ScAlPAs (Pmn21)

ScAlPAs was built from InGaPAs (Pmn21; itself made from InP by substitution) by replacing Ga by Al, then replacing In by Sc.

Method
Structure relaxed by PBEsol in the program GPAW. Relaxed separately: the machine-learned potential PET-OMat-S.

Computing times, on virtual CPUs of a shared server
Method | k-points | One run
PBEsol (GPAW) | 6×4×4 | 1.8 min on 2 CPUs
TPSS (VASP) | 6×4×4 | not given
PET-OMat-S | n/a | under 1 s on 1 CPU
One run is the wall time to compute the 8-atom cell from scratch, at fixed geometry with those k-points, plus any analysis of its bands, orbitals and charges, which differs between methods.

The cell's proportions changed by 29% as it relaxed. The formation energy's elemental references include orthorhombic P.

Structure
The crystal is orthorhombic (Pmn21). Its primitive cell in POSCAR format:
ScAlPAs
1.0
4.0863 0 0
0 7.7323 0
0 0 5.6201
P Al As Sc
2 2 2 2
Direct
0.5 0.9274 0.075
0 0.0726 0.575
0.5 0.9273 0.4931
0 0.0727 0.9931
0 0.3844 0.0904
0.5 0.6156 0.5904
0 0.4052 0.5915
0.5 0.5948 0.0915

Sc has 4 As at 2.61 to 2.82 and 1 P at 2.57 Å; Al has 1 As at 2.47 and 3 P at 2.35 to 2.38 Å.

Stability
At 0 K, PBEsol finds no imaginary vibration at the zone centre.

Properties
Formation energy (eV/atom): PBEsol gives −0.719, PET-OMat-S gives −0.748
Volume per atom (Å³): PBEsol gives 22.20, PET-OMat-S gives 23.05
Bulk modulus (GPa): PET-OMat-S gives 63
Highest TO phonon at Γ (cm⁻¹): PBEsol gives 407, PET-OMat-S gives 392

It has no band gap in PBEsol.